Crystal record: GdCu10P4 (C2/m)

The starting structure is that of BaCu10P4 (C2/m), with Ba replaced by Gd.

Method
VASP relaxed the atoms and the lattice in PBE+U, with PBE PAW potentials (P, Cu, Gd), a 520 eV cutoff, Gaussian smearing of 0.1 eV, U = 6 eV on Gd f and 7×3×7 k-points along the computed cell's own vectors. The spins are collinear and spin–orbit coupling is left out, so no moment has an orbital part. An atom's moment is the part within a sphere round it, so the atoms' moments needn't add up to the cell's. In a test, a search of spin orders like the one below ended with antiparallel spins for three in four known antiferromagnets, and with parallel ones for seven in eight ferromagnets.

Computing times, on virtual CPUs of a shared server
Method | k-points | Work | Runs | Total CPU time
PBE+U (VASP) | 7×3×7 | 1 cell of 30 atoms, relaxed | 5 | 28 h
A total includes any relaxation, mostly from another method's geometry, and further runs for band edges, spin states, other properties or references, whose cells and meshes can differ.

The PBE+U formation energy is against the pure elements, each relaxed by the same method, and has no fitted corrections. In a test on known compounds, such values lay typically 0.05 eV per atom from measured enthalpies, and over 0.18 in one case of ten. It doesn't show whether the crystal is stable against other compounds.

Results
Property | Method and value
Net spin moment of the 30-atom cell | PBE+U gives 14.30 μB
Formation energy | PBE+U gives −0.260 eV/atom
Volume | PBE+U gives 13.96 Å³ per atom

In PBE+U the state given has parallel spins, and no gap or one of under 0.1 eV. Its spins started with sizes of 7 μB on Gd. The crystal was first relaxed from a start with parallel spins, and one other pattern of signs was then tried at that geometry. The first state is the one given. The other had antiparallel spins that cancel, and lay within 1 meV per atom of Gd of it, above or below. So small a difference leaves the true order open. The relaxation kept the symmetry of the atoms and their starting spins. Any distortions of under 0.02 Å were then averaged out.

Structure
The crystal is monoclinic, C2/m (No. 12), with a = 23.045 Å, b = 3.822 Å, c = 9.539 Å, β = 94.4°. These and the sites are of the conventional cell, and the computed one has 30 atoms.

Element | Site | Position | Spin moment in PBE+U (μB)
P | 4i | 0.6140, 0, 0.0319 | −0.01
P | 4i | 0.3810, 0, 0.4790 | −0.01
P | 4i | 0.2588, 0, 0.1913 | −0.01
P | 4i | 0.0122, 0, 0.7488 | −0.01
Cu | 4i | 0.1588, 0, 0.1492 | 0.00
Cu | 4i | 0.0517, 0, 0.0772 | 0.00
Cu | 4i | 0.2787, 0, 0.4336 | 0.00
Cu | 4i | 0.2771, 0, 0.6955 | 0.00
Cu | 4i | 0.1664, 0, 0.4337 | 0.00
Cu | 4i | 0.6033, 0, 0.2774 | 0.00
Cu | 4i | 0.4694, 0, 0.1131 | 0.00
Cu | 4i | 0.0546, 0, 0.4433 | 0.00
Cu | 4i | 0.7167, 0, 0.0366 | −0.01
Cu | 4i | 0.4686, 0, 0.3782 | 0.00
Gd | 4i | 0.1410, 0, 0.7779 | 6.92